Crystal record: CsMgAs (C2/m)

This crystal was derived from CsZnAs (C2/m) by replacing Zn by Mg.

r2SCAN: meta-GGA DFT (our DFT code), gave the structure
HSE06: hybrid DFT (our DFT code), at the r2SCAN geometry
PBEsol: plane-wave DFT (our DFT code), relaxed for itself

Computing times, on virtual CPUs of a shared AMD EPYC server
Method | k-points | One run
r2SCAN (our DFT code) | 7×7×4 | 60 s on 1 CPU
PBEsol (our DFT code) | 7×7×4 | 36 s on 1 CPU
TASK (VASP) | 7×7×4 | not given
ωB97X (VASP) | 4×4×3 | not given
HSE06 (our DFT code) | 4×4×3 | 70 s on 1 CPU
One run is the wall time to compute the 6-atom cell from scratch, at fixed geometry with those k-points, plus any analysis of its bands, orbitals and charges, which differs between methods.

An atom moved by 0.9 Å as the cell relaxed, so its bonds may not be those that it was built with. The cell's proportions changed by 114% as it relaxed. The relaxed crystal lies within 0.1 Å of the higher symmetry Cmcm. In a test of crystals so near a higher symmetry, about one in twenty had stopped over 1 meV per atom short of its minimum.

The crystal is monoclinic (C2/m). Its primitive cell in extended XYZ format, in Å:
6
Lattice="9.6841 -2.2867 1.7511 9.6841 2.2867 1.7511 -0.8287 0 4.5406" pbc="T T T"
Mg 4.222 0 4.282
Mg 14.318 0 3.76
As 6.065 0 2.272
As 12.475 0 5.771
Cs 1.565 0 1.451
Cs 16.975 0 6.592

Band gap (eV): r2SCAN gives 1.05, HSE06 gives 1.22, PBEsol gives 0.64
Formation energy (eV/atom): r2SCAN gives −0.813, PBEsol gives −0.660
Volume per atom (Å³): r2SCAN gives 34.62, PBEsol gives 34.21
Harmonic-mean electron mass (m_e): r2SCAN gives 0.182, PBEsol gives 0.133

In r2SCAN the gap is direct; the valence edge is mainly As p; the conduction edge is mainly Cs s and As s. ωB97X typically makes a semiconductor's gap 4.2 eV too wide. The hybrid ωB97X in the program VASP disagrees on the band gap, giving 5.29 eV. TASK in the program VASP disagrees on the band gap, giving 2.86 eV. The machine-learned potential PET-MAD-S 1.6 has no result, as it relaxes the crystal to another structure.

At 0 K, r2SCAN finds no imaginary vibration at the zone centre, though PBEsol finds almost no stiffness against one strain.